Tetragonal HfTiPd6 from first principles

HfTiPd6 was built from TiPd3 (Pm-3m) by making a 1 + 1 superlattice of Ti and Hf (001) planes.

How was it computed?
r2SCAN: meta-GGA DFT (our DFT code), gave the structure
HSE06: hybrid DFT (our DFT code), at the r2SCAN geometry
PBEsol: plane-wave DFT (our DFT code), relaxed for itself
PET-OMat-S: machine-learned potential, relaxed for itself

Computing times, on virtual CPUs of a shared AMD EPYC server
Method | k-points | One run
r2SCAN (our DFT code) | 9×9×5 | 49 s on 1 CPU
r2SCAN (VASP) | 9×9×5 | not given
PBEsol (our DFT code) | 9×9×5 | 40 s on 1 CPU
TASK (VASP) | 9×9×5 | not given
r2SCAN+SOC (our DFT code) | 9×9×5 | 86 s on 2 CPUs
HSE06 (our DFT code) | 9×9×5 | 80 s on 8 CPUs
HSEsol (our DFT code) | 9×9×5 | 1.9 min on 8 CPUs
PET-OMat-S | n/a | under 1 s on 1 CPU
One run is the wall time to compute the 8-atom cell from scratch, at fixed geometry with those k-points, plus any analysis of its bands, orbitals and charges, which differs between methods.

HSE06 tends to make a metal's bands too wide and its moments too large, so a GGA is often nearer to measurement. The density of states is a broadened average over interpolated bands, and can be 20% or more from the value at the Fermi level itself.

Where are the atoms?
The crystal is tetragonal, P4/mmm (No. 123), with a = 3.940 Å, c = 7.866 Å. Its sites are Hf 1a (0, 0, 0); Ti 1b (0, 0, 1/2); Pd 4i (0, 1/2, 0.256), 1c (1/2, 1/2, 0), 1d (1/2, 1/2, 1/2).

What does the calculation predict?
Property | Method and value
Formation energy (eV/atom) | r2SCAN gives −0.765, PBEsol gives −0.779, PET-OMat-S gives −0.761
Volume per atom (Å³) | r2SCAN gives 15.26, PBEsol gives 14.97, PET-OMat-S gives 15.60
Bulk modulus (GPa) | PBEsol gives 206, PET-OMat-S gives 177
Density of states within 0.4 eV of E_F (states/eV per atom) | r2SCAN gives 0.67, HSE06 gives 0.43, PBEsol gives 0.70
Shear modulus (GPa) | PBEsol gives 99, PET-OMat-S gives 82
Debye temperature from elasticity (K) | PBEsol gives 387, PET-OMat-S gives 355

It has no band gap in r2SCAN. It has none in HSE06 or HSEsol either.

What is known of its stability?
At 0 K, PBEsol finds no imaginary vibration at the zone centre.